Relaxed structures: Sr2Hf2SiCl5

In Sr2Hf2SiCl5, every Sr atom was replaced by Ca or Ba. Each began in the structure of Sr2Hf2SiCl5, and the atoms and the lattice relaxed within its symmetry.

Ca2Hf2SiCl5 (Immm), held on the lattice of Sr2Hf2SiCl5, relaxed in PBEsol (VASP):
{"group": "Immm", "cell": {"a": 3.897, "b": 7.538, "c": 16.011}, "sites": [["Ca", "4i", 0, 0, 0.1726], ["Cl", "2d", 0, 0.5, 0], ["Cl", "8l", 0, 0.2358, 0.3391], ["Hf", "4h", 0, 0.2862, 0.5], ["Si", "2a", 0, 0, 0]]}
